Relaxed structures: Al2B2As3Sb

Films of Al2B2As3Sb with (010) faces were cut to different thicknesses. Each has the bulk's composition, and bare surfaces. Indices refer to the conventional cell of the ordered crystal (Cm). The in-plane lattice was held at the bulk's, and all atoms relaxed.

The (010) surface of Al2B2As3Sb (Cm), 3.7 Å film, relaxed in PBEsol (VASP):
16
Lattice="6.7485 0.0098 0 -2.1061 12.3427 0 0 0 14.8526" pbc="T T F"
As 1.662 9.943 5.992
As 1.115 0.85 6.219
Sb 3.789 7.122 6.303
As 5.677 4.183 6.91
B 3.331 9.253 6.94
Al 1.064 12.089 6.945
B 5.51 6.153 7.414
Al -0.097 9.082 7.382
B 4.457 12.324 7.439
Al 0.956 2.91 7.471
B 4.384 3.081 7.913
Al 2.117 5.918 7.908
As 4.624 10.355 7.943
Sb 4.842 0.95 8.549
As 0.062 7.021 8.633
As 2.715 3.772 8.861

The (010) surface of Al2B2As3Sb (Cm), 5.6 Å film, relaxed in PBEsol (VASP):
24
Lattice="6.7485 0.0098 0 -2.1061 12.3427 0 0 0 16.7052" pbc="T T F"
Sb 3.772 7.194 6.12
As 1.595 9.797 6.207
As 0.786 0.498 6.378
As 5.504 4.121 6.515
Al 0.909 2.899 6.841
Al 0.977 12.086 6.771
B 5.504 6.096 7.073
B 3.367 9.243 7.058
B 0.096 0.073 8.353
Sb 4.752 1.058 8.353
B 4.751 3.378 8.353
As 2.656 3.841 8.353
Al 2.561 6.313 8.353
As 0.099 6.933 8.353
Al 0.333 9.429 8.353
As 4.596 10.264 8.353
B 5.504 6.096 9.632
B 3.367 9.243 9.648
Al 0.909 2.899 9.864
Al 0.977 12.086 9.934
As 5.504 4.121 10.19
As 0.786 0.498 10.328
As 1.595 9.797 10.498
Sb 3.772 7.194 10.585

The (010) surface of Al2B2As3Sb (Cm), 7.4 Å film, relaxed in PBEsol (VASP):
32
Lattice="6.7485 0.0098 0 -2.1061 12.3427 0 0 0 18.5578" pbc="T T F"
Sb 3.812 7.229 6.077
As 1.548 9.75 6.288
As 0.789 0.465 6.388
As 5.518 4.112 6.55
Al 0.963 12.067 6.805
Al 0.866 2.84 6.974
B 3.381 9.255 7.037
B 5.501 6.094 7.068
Al 2.363 6.26 8.134
Sb 4.746 1.036 8.301
B 4.696 3.328 8.345
As 2.652 3.84 8.262
Al 0.183 9.325 8.333
B -2.069 12.32 8.307
As 4.543 10.226 8.42
As -0.032 6.849 8.487
As 1.021 0.677 10.071
As 5.596 4.054 10.138
Al 1.236 3.154 10.225
B 3.643 9.5 10.213
B -1.016 6.148 10.251
Sb 3.693 7.208 10.256
As 1.599 10.012 10.296
Al 3.416 0.089 10.424
B 4.434 3.083 11.521
B 4.448 12.266 11.49
Al -0.187 9.011 11.584
Al 2.016 5.895 11.752
As 4.465 10.284 12.007
As -0.264 6.637 12.17
As 2.601 3.578 12.27
Sb 4.865 1.058 12.481

The (010) surface of Al2B2As3Sb (Cm), 9.3 Å film, relaxed in PBEsol (VASP):
40
Lattice="6.7485 0.0098 0 -2.1061 12.3427 0 0 0 20.4105" pbc="T T F"
Sb 3.822 7.23 6.044
As 1.58 9.758 6.248
As 0.771 0.428 6.496
As 5.485 4.077 6.594
Al 0.961 12.049 6.825
Al 0.841 2.809 7.011
B 3.38 9.242 7.048
B 5.47 6.063 7.061
Al 2.363 6.254 8.096
Sb 4.74 1.063 8.248
As 2.631 3.831 8.27
Al 0.18 9.298 8.275
B 4.674 3.35 8.425
As -0.036 6.842 8.444
B 4.635 12.324 8.419
As 4.538 10.218 8.455
As 0.914 0.616 10.205
Al 1.186 3.13 10.205
As 5.574 4.056 10.205
B -0.996 6.153 10.205
Sb 3.664 7.159 10.205
B 3.624 9.447 10.205
As 1.56 9.937 10.205
Al 1.175 12.341 10.205
B 4.674 3.35 11.985
As -0.036 6.842 11.966
As 4.538 10.218 11.956
B 4.635 12.324 11.991
As 2.631 3.831 12.14
Al 0.18 9.298 12.135
Sb 4.74 1.063 12.162
Al 2.363 6.254 12.314
B 5.47 6.063 13.349
Al 0.841 2.809 13.4
B 3.38 9.242 13.363
Al 0.961 12.049 13.585
As 5.485 4.077 13.817
As 0.771 0.428 13.914
As 1.58 9.758 14.162
Sb 3.822 7.23 14.367
